C9H14I6N2O4 (P21)

This crystal was built from C9H14Cl6N2O4 (P21) by replacing Cl by I.

How was it computed?
Structure relaxed by rVV10 in our DFT code. Also run on that structure: the hybrid HSE06+D3(BJ) (VASP).

Computing times, on virtual CPUs of a shared Intel Xeon server
Method | k-points | One run
rVV10 (our DFT code) | 3×1×3 | 2 min on 4 CPUs
r2SCAN+D3(BJ) (VASP) | 3×1×3 | not given
Hartree-Fock (VASP) | 2×1×2 | not given
HSE06+D3(BJ) (VASP) | 3×1×3 | not given
One run is the wall time to compute the 70-atom cell from scratch, at fixed geometry with those k-points, plus any analysis of its bands, orbitals and charges, which differs between methods. Semilocal runs correct the energies, forces and stresses of HSE06+D3(BJ) (VASP) for a coarse k-mesh, and a single run's time leaves them out.

An atom moved by 1.2 Å as the cell relaxed, so its bonds may not be those that it was built with. The cell's proportions changed by 31% as it relaxed. Spin-orbit coupling is left out of the properties listed below, though the crystal holds I. The formation energy's elemental references include diamond-cubic C and the I2 molecule. The HSE06+D3(BJ) k-mesh is coarse, which can put its gap about 0.05 eV off.

Where are the atoms?
The crystal is monoclinic (P21). Its primitive cell in extended XYZ format, in Å:
70
Lattice="6.5506 0 -0.5799 0 18.4413 0 -1.2711 0 8.5054" pbc="T T T"
H 0.747 15.581 8.069
H 4.533 6.36 -0.143
H -0.961 15.61 7.822
H 6.241 6.39 0.104
H -0.794 13.886 6.172
H 6.073 4.665 1.754
H -0.03 13.38 7.712
H 5.31 4.159 0.213
H 2.436 14.622 4.522
H 2.843 5.401 3.404
H 0.731 14.626 4.325
H 4.549 5.406 3.601
H 1.499 16.882 4.628
H 3.781 7.661 3.297
H 2.332 16.389 6.131
H 2.947 7.169 1.795
H 2.216 14.082 6.854
H 3.063 4.862 1.071
H 0.137 17.462 6.686
H 5.143 8.242 1.239
H -0.721 16.348 5.579
H 6 7.127 2.346
H 1.494 11.714 6.546
H 3.785 2.493 1.379
H 2.543 12.242 5.219
H 2.736 3.021 2.706
H 0.782 12.105 4.966
H 4.498 2.884 2.959
C 4.558 16.063 0.131
C 0.721 6.843 7.794
C 0.058 14.047 6.848
C 5.221 4.826 1.078
C 1.451 16.219 5.499
C 3.828 6.998 2.427
C 4.781 13.856 3.096
C 0.499 4.636 4.83
C 5.067 17.359 0.827
C 0.213 8.139 7.098
C 1.401 13.818 6.164
C 3.879 4.598 1.762
C 4.236 12.603 2.323
C 1.044 3.383 5.603
C 0.145 16.457 6.248
C 5.134 7.236 1.678
C 1.562 12.389 5.684
C 3.718 3.168 2.241
N -0.021 15.457 7.357
N 5.3 6.236 0.569
N 1.519 14.799 5.009
N 3.76 5.578 2.917
O 5.917 14.274 2.749
O -0.637 5.053 5.177
O 3.447 15.615 0.517
O 1.832 6.394 7.409
O 4.061 14.275 4.045
O 1.219 5.054 3.881
O 3.994 15.633 7.679
O 1.285 6.413 0.246
I 2.056 12.704 1.965
I 3.224 3.483 5.96
I 5.245 12.24 0.4
I 0.034 3.019 7.525
I 4.027 17.769 2.729
I 1.252 8.549 5.196
I 0.696 17.373 1.81
I 4.584 8.152 6.115
I 4.627 10.862 3.669
I 0.653 1.641 4.257
I 3.391 0.554 7.863
I 1.888 9.774 0.062

What does the calculation predict?
Property | Method and value
Band gap (eV) | rVV10 gives 1.95, HSE06+D3(BJ) gives 3.14
Formation energy (eV/atom) | rVV10 gives −0.353
Volume per atom (Å³) | rVV10 gives 14.48
Harmonic-mean electron mass (m_e) | rVV10 gives 1.943, HSE06+D3(BJ) gives 1.918

In rVV10 the gap is indirect; the valence edge is mainly I p and O p. Hartree-Fock typically makes a semiconductor's gap 5.9 eV too wide. Hartree-Fock in the program VASP disagrees on the band gap, giving 9.48 eV. The machine-learned potential SevenNet-0+D3(BJ) has no result, as it relaxes the crystal to another structure.